Relaxed structures: TaPtCuZn

In TaPtCuZn, every Ta atom was replaced by Hf or W. Each began in the structure of TaPtCuZn, and the atoms and the lattice relaxed within its symmetry.

TaPtCuZn (F-43m), relaxed in GAM (VASP):
{"group": "F-43m", "cell": {"a": 6.233}, "sites": [["Cu", "4d", 0.25, 0.25, 0.75], ["Pt", "4c", 0.25, 0.25, 0.25], ["Ta", "4a", 0, 0, 0], ["Zn", "4b", 0, 0, 0.5]]}

HfPtCuZn (F-43m), unstable to distortion according to a learned potential, relaxed in PBEsol (our DFT code):
{"group": "F-43m", "cell": {"a": 6.246}, "sites": [["Cu", "4d", 0.25, 0.25, 0.75], ["Hf", "4a", 0, 0, 0], ["Pt", "4c", 0.25, 0.25, 0.25], ["Zn", "4b", 0, 0, 0.5]]}

HfPtCuZn (F-43m), unstable to distortion according to a learned potential, relaxed in GAM (VASP):
{"group": "F-43m", "cell": {"a": 6.362}, "sites": [["Cu", "4d", 0.25, 0.25, 0.75], ["Hf", "4a", 0, 0, 0], ["Pt", "4c", 0.25, 0.25, 0.25], ["Zn", "4b", 0, 0, 0.5]]}

HfPtCuZn (F-43m), unstable to distortion according to a learned potential, relaxed in HSE06 (our DFT code):
{"group": "F-43m", "cell": {"a": 6.31}, "sites": [["Cu", "4d", 0.25, 0.25, 0.75], ["Hf", "4a", 0, 0, 0], ["Pt", "4c", 0.25, 0.25, 0.25], ["Zn", "4b", 0, 0, 0.5]]}

WPtCuZn (F-43m), unstable to distortion according to a learned potential, relaxed in PBEsol (our DFT code):
{"group": "F-43m", "cell": {"a": 6.082}, "sites": [["Cu", "4d", 0.25, 0.25, 0.75], ["Pt", "4c", 0.25, 0.25, 0.25], ["W", "4a", 0, 0, 0], ["Zn", "4b", 0, 0, 0.5]]}

WPtCuZn (F-43m), unstable to distortion according to a learned potential, relaxed in GAM (VASP):
{"group": "F-43m", "cell": {"a": 6.165}, "sites": [["Cu", "4d", 0.25, 0.25, 0.75], ["Pt", "4c", 0.25, 0.25, 0.25], ["W", "4a", 0, 0, 0], ["Zn", "4b", 0, 0, 0.5]]}

WPtCuZn (F-43m), unstable to distortion according to a learned potential, relaxed in HSE06 (our DFT code):
{"group": "F-43m", "cell": {"a": 6.116}, "sites": [["Cu", "4d", 0.25, 0.25, 0.75], ["Pt", "4c", 0.25, 0.25, 0.25], ["W", "4a", 0, 0, 0], ["Zn", "4b", 0, 0, 0.5]]}

HfPtCuZn (F-43m), held on the lattice of TaPtCuZn, relaxed in r2SCAN (our DFT code):
{"group": "F-43m", "cell": {"a": 6.166}, "sites": [["Cu", "4d", 0.25, 0.25, 0.75], ["Hf", "4a", 0, 0, 0], ["Pt", "4c", 0.25, 0.25, 0.25], ["Zn", "4b", 0, 0, 0.5]]}

HfPtCuZn (F-43m), held on the lattice of TaPtCuZn, relaxed in PBEsol (our DFT code):
{"group": "F-43m", "cell": {"a": 6.14}, "sites": [["Cu", "4d", 0.25, 0.25, 0.75], ["Hf", "4a", 0, 0, 0], ["Pt", "4c", 0.25, 0.25, 0.25], ["Zn", "4b", 0, 0, 0.5]]}

HfPtCuZn (F-43m), held on the lattice of TaPtCuZn, relaxed in GAM (VASP):
{"group": "F-43m", "cell": {"a": 6.233}, "sites": [["Cu", "4d", 0.25, 0.25, 0.75], ["Hf", "4a", 0, 0, 0], ["Pt", "4c", 0.25, 0.25, 0.25], ["Zn", "4b", 0, 0, 0.5]]}

HfPtCuZn (F-43m), held on the lattice of TaPtCuZn, relaxed in HSE06 (our DFT code):
{"group": "F-43m", "cell": {"a": 6.177}, "sites": [["Cu", "4d", 0.25, 0.25, 0.75], ["Hf", "4a", 0, 0, 0], ["Pt", "4c", 0.25, 0.25, 0.25], ["Zn", "4b", 0, 0, 0.5]]}
